Relaxed structures: Ta4SeS

In a sheet of Ta4SeS, every S atom was replaced by O, P or Te. Each began in the structure of Ta4SeS, and the atoms and the in-plane lattice relaxed within its symmetry.

A sheet of Ta4SeO, unstable to distortion according to a learned potential, relaxed in PBE (GPAW):
6
Lattice="-3.2558 0 0 0 -3.2558 0 0 0 19.9439" pbc="T T F"
O -1.628 -1.628 6.707
Ta 0 0 7.244
Ta -1.628 -1.628 8.991
Ta 0 0 10.586
Ta -1.628 -1.628 12.251
Se 0 0 13.599

A sheet of Ta4SeP, relaxed in PBE (GPAW):
6
Lattice="-3.3661 0 0 0 -3.3661 0 0 0 20.1163" pbc="T T F"
P -1.683 -1.683 6.504
Ta 0 0 7.454
Ta -1.683 -1.683 9.192
Ta 0 0 10.74
Ta -1.683 -1.683 12.363
Se 0 0 13.632

A sheet of Ta4SeTe, relaxed in PBE (GPAW):
6
Lattice="-3.4231 0 0 0 -3.4231 0 0 0 20.2467" pbc="T T F"
Te -1.712 -1.712 6.166
Ta 0 0 7.758
Ta -1.712 -1.712 9.319
Ta 0 0 10.854
Ta -1.712 -1.712 12.469
Se 0 0 13.7
